Relaxed structures: RuCuSn4

In RuCuSn4, one Sn atom in 16 was replaced by Cd or Pb. All runs used one cell of 24 atoms, in which the atoms and the lattice relaxed.

RuCuSn4 (Fmmm), relaxed in r2SCAN:
{"group": "Fmmm", "cell": {"a": 9.351, "b": 9.353, "c": 11.061}, "sites": [["Cu", "8e", 0.25, 0.25, 0], ["Ru", "8f", 0.25, 0.25, 0.25], ["Sn", "16m", 0, 0.159, 0.1351], ["Sn", "16n", 0.1591, 0, 0.365]]}

RuCuSn4 (Fmmm), relaxed in PBEsol:
{"group": "Fmmm", "cell": {"a": 9.275, "b": 9.277, "c": 11.029}, "sites": [["Cu", "8e", 0.25, 0.25, 0], ["Ru", "8f", 0.25, 0.25, 0.25], ["Sn", "16m", 0, 0.1594, 0.1345], ["Sn", "16n", 0.1595, 0, 0.3656]]}

RuCuSn4 (Fmmm), relaxed in r2SCAN+rVV10:
{"group": "Fmmm", "cell": {"a": 9.302, "b": 9.303, "c": 11.028}, "sites": [["Cu", "8e", 0.25, 0.25, 0], ["Ru", "8f", 0.25, 0.25, 0.25], ["Sn", "16m", 0, 0.1591, 0.3653], ["Sn", "16n", 0.1591, 0, 0.1347]]}

RuCuSn4 (Fmmm), relaxed in HSE06:
{"group": "Fmmm", "cell": {"a": 9.316, "b": 9.318, "c": 11.066}, "sites": [["Cu", "8e", 0.25, 0.25, 0], ["Ru", "8f", 0.25, 0.25, 0.25], ["Sn", "16m", 0, 0.1592, 0.136], ["Sn", "16n", 0.1592, 0, 0.3641]]}

Cd substituting for Sn in RuCuSn4 (Fmmm), 1 in 16, relaxed in r2SCAN:
24
Lattice="3.2716 3.2716 -5.5245 3.2956 3.2956 5.5534 6.6258 -6.6258 0" pbc="T T T"
Sn 8.801 -1.138 -4.054
Sn 4.347 1.034 -4.03
Ru 6.583 -0.033 -2.764
Ru 3.28 3.27 -2.764
Sn 7.644 -2.295 -1.459
Sn 4.351 -1.058 -1.468
Sn 10.936 -1.082 -1.507
Sn 2.255 1.038 -1.468
Sn 8.857 0.997 -1.507
Sn 5.533 2.22 -1.475
Cu 9.902 -3.318 0.023
Cu 6.621 -0.037 0.023
Cu 9.83 3.225 0.039
Cu 6.538 6.517 0.039
Cd 7.711 -2.228 1.434
Sn 4.406 -1.063 1.497
Sn 10.939 -1.11 1.519
Sn 8.829 1 1.519
Sn 2.25 1.094 1.497
Sn 5.546 2.233 1.511
Ru 6.584 0.033 2.838
Ru 3.346 3.271 2.838
Sn 8.822 -1.117 4.02
Sn 4.346 1.033 4.074

Cd substituting for Sn in RuCuSn4 (Fmmm), 1 in 16, relaxed in PBEsol:
24
Lattice="3.2408 3.2408 -5.5001 3.272 3.272 5.5377 6.5718 -6.5718 0" pbc="T T T"
Sn 8.745 -1.112 -4.042
Sn 4.313 1.027 -4.019
Ru 6.526 -0.037 -2.75
Ru 3.249 3.24 -2.75
Sn 4.314 -1.056 -1.457
Sn 10.845 -1.083 -1.484
Sn 2.229 1.028 -1.457
Sn 8.775 0.987 -1.484
Sn 5.479 2.194 -1.457
Sn 7.582 -2.275 -1.441
Cu 9.82 -3.291 0.029
Cu 6.566 -0.037 0.029
Cu 9.767 3.202 0.047
Cu 6.488 6.481 0.047
Cd 7.644 -2.214 1.433
Sn 4.37 -1.056 1.489
Sn 10.854 -1.1 1.513
Sn 8.758 0.996 1.513
Sn 2.23 1.084 1.489
Sn 5.5 2.214 1.504
Ru 6.531 0.027 2.828
Ru 3.313 3.245 2.828
Sn 8.745 -1.112 4.011
Sn 4.313 1.027 4.069

Cd substituting for Sn in RuCuSn4 (Fmmm), 1 in 16, relaxed in r2SCAN+rVV10:
24
Lattice="3.2538 3.2538 -5.5075 3.2771 3.2771 5.5356 6.5914 -6.5914 0" pbc="T T T"
Sn 8.756 -1.131 -4.046
Sn 4.324 1.028 -4.022
Ru 6.548 -0.034 -2.756
Ru 3.262 3.252 -2.756
Sn 4.328 -1.053 -1.46
Sn 10.878 -1.079 -1.498
Sn 2.243 1.032 -1.46
Sn 8.809 0.99 -1.498
Sn 5.501 2.206 -1.466
Sn 7.605 -2.282 -1.448
Cu 9.85 -3.301 0.022
Cu 6.586 -0.037 0.022
Cu 9.78 3.208 0.038
Cu 6.504 6.484 0.038
Cd 7.668 -2.219 1.429
Sn 4.382 -1.059 1.488
Sn 10.88 -1.105 1.509
Sn 8.782 0.993 1.509
Sn 2.237 1.086 1.488
Sn 5.515 2.219 1.501
Ru 6.55 0.03 2.827
Ru 3.325 3.254 2.827
Sn 8.775 -1.112 4.012
Sn 4.322 1.026 4.065

Cd substituting for Sn in RuCuSn4 (Fmmm), 1 in 16, relaxed in HSE06:
24
Lattice="3.2628 3.2628 -5.5302 3.2839 3.2839 5.5557 6.6061 -6.6061 0" pbc="T T T"
Sn 8.746 -1.163 -4.05
Sn 4.335 1.032 -4.024
Ru 6.563 -0.034 -2.768
Ru 3.269 3.26 -2.768
Sn 7.619 -2.29 -1.468
Sn 4.339 -1.053 -1.479
Sn 10.903 -1.078 -1.521
Sn 2.25 1.036 -1.479
Sn 8.831 0.994 -1.521
Sn 5.518 2.215 -1.488
Cu 9.889 -3.311 0.019
Cu 6.598 -0.02 0.019
Cu 9.799 3.232 0.034
Cu 6.535 6.496 0.034
Cd 7.692 -2.217 1.438
Sn 4.395 -1.065 1.506
Sn 10.911 -1.113 1.531
Sn 8.797 1.002 1.531
Sn 2.238 1.092 1.506
Sn 5.527 2.224 1.524
Ru 6.563 0.031 2.841
Ru 3.334 3.26 2.841
Sn 8.793 -1.116 4.011
Sn 4.329 1.026 4.065

Pb substituting for Sn in RuCuSn4 (Fmmm), 1 in 16, relaxed in r2SCAN:
24
Lattice="3.3176 3.3176 -5.5562 3.2986 3.2986 5.5336 6.6502 -6.6502 0" pbc="T T T"
Cu 6.618 0.007 -5.543
Cu 3.332 3.293 -5.543
Sn 8.856 -1.12 -4.086
Sn 4.372 1.047 -4.044
Ru 6.633 -0.017 -2.785
Ru 3.308 3.308 -2.785
Sn 7.692 -2.283 -1.574
Sn 4.384 -1.051 -1.489
Sn 11.009 -1.076 -1.517
Sn 8.899 1.034 -1.517
Sn 2.274 1.059 -1.489
Sn 5.587 2.262 -1.521
Cu 6.577 0.116 -0.018
Cu 3.441 3.252 -0.018
Pb 7.677 -2.298 1.414
Sn 4.37 -1.064 1.504
Sn 10.998 -1.111 1.484
Sn 2.262 1.045 1.504
Sn 8.865 1.022 1.484
Sn 5.575 2.25 1.507
Ru 6.611 0.006 2.795
Ru 3.332 3.285 2.795
Sn 8.882 -1.094 4.028
Sn 4.365 1.039 4.053

Pb substituting for Sn in RuCuSn4 (Fmmm), 1 in 16, relaxed in PBEsol:
24
Lattice="3.2917 3.2917 -5.5412 3.2705 3.2705 5.5158 6.593 -6.593 0" pbc="T T T"
Cu 6.568 0.008 -5.53
Cu 3.304 3.271 -5.53
Sn 8.778 -1.111 -4.081
Sn 4.339 1.042 -4.041
Ru 6.579 -0.013 -2.779
Ru 3.284 3.283 -2.779
Sn 7.634 -2.255 -1.555
Sn 10.921 -1.066 -1.509
Sn 4.351 -1.043 -1.48
Sn 8.823 1.031 -1.509
Sn 2.253 1.054 -1.48
Sn 5.538 2.241 -1.509
Cu 6.532 0.092 -0.02
Cu 3.388 3.236 -0.02
Pb 7.611 -2.279 1.412
Sn 4.335 -1.057 1.492
Sn 10.908 -1.1 1.47
Sn 2.239 1.039 1.492
Sn 8.789 1.019 1.47
Sn 5.523 2.226 1.491
Ru 6.557 0.006 2.783
Ru 3.302 3.26 2.783
Sn 8.808 -1.082 4.019
Sn 4.332 1.035 4.046

Pb substituting for Sn in RuCuSn4 (Fmmm), 1 in 16, relaxed in r2SCAN+rVV10:
24
Lattice="3.3003 3.3003 -5.5382 3.2824 3.2824 5.5168 6.6114 -6.6114 0" pbc="T T T"
Cu 6.582 0.007 -5.526
Cu 3.313 3.276 -5.526
Sn 8.807 -1.11 -4.075
Sn 4.349 1.043 -4.036
Ru 6.597 -0.014 -2.775
Ru 3.292 3.292 -2.775
Sn 7.65 -2.267 -1.561
Sn 10.949 -1.066 -1.507
Sn 4.36 -1.044 -1.481
Sn 8.851 1.032 -1.507
Sn 2.261 1.054 -1.481
Sn 5.556 2.25 -1.511
Cu 6.547 0.104 -0.017
Cu 3.41 3.242 -0.017
Pb 7.634 -2.284 1.411
Sn 4.347 -1.056 1.495
Sn 10.939 -1.099 1.477
Sn 2.249 1.041 1.495
Sn 8.818 1.021 1.477
Sn 5.545 2.239 1.498
Ru 6.577 0.007 2.785
Ru 3.313 3.271 2.785
Sn 8.835 -1.082 4.019
Sn 4.342 1.036 4.043

Pb substituting for Sn in RuCuSn4 (Fmmm), 1 in 16, relaxed in HSE06:
24
Lattice="3.305 3.305 -5.5575 3.2883 3.2883 5.5375 6.6184 -6.6184 0" pbc="T T T"
Cu 6.595 0.007 -5.547
Cu 3.316 3.286 -5.547
Sn 8.82 -1.108 -4.073
Sn 4.355 1.046 -4.038
Ru 6.607 -0.011 -2.784
Ru 3.299 3.298 -2.784
Sn 7.661 -2.267 -1.572
Sn 10.965 -1.065 -1.526
Sn 4.365 -1.046 -1.501
Sn 8.863 1.037 -1.526
Sn 2.263 1.056 -1.501
Sn 5.562 2.253 -1.526
Cu 6.564 0.085 -0.017
Cu 3.394 3.255 -0.017
Pb 7.644 -2.284 1.431
Sn 4.352 -1.057 1.515
Sn 10.957 -1.096 1.497
Sn 2.253 1.043 1.515
Sn 8.832 1.029 1.497
Sn 5.552 2.243 1.514
Ru 6.587 0.011 2.793
Ru 3.321 3.278 2.793
Sn 8.847 -1.08 4.024
Sn 4.349 1.04 4.045
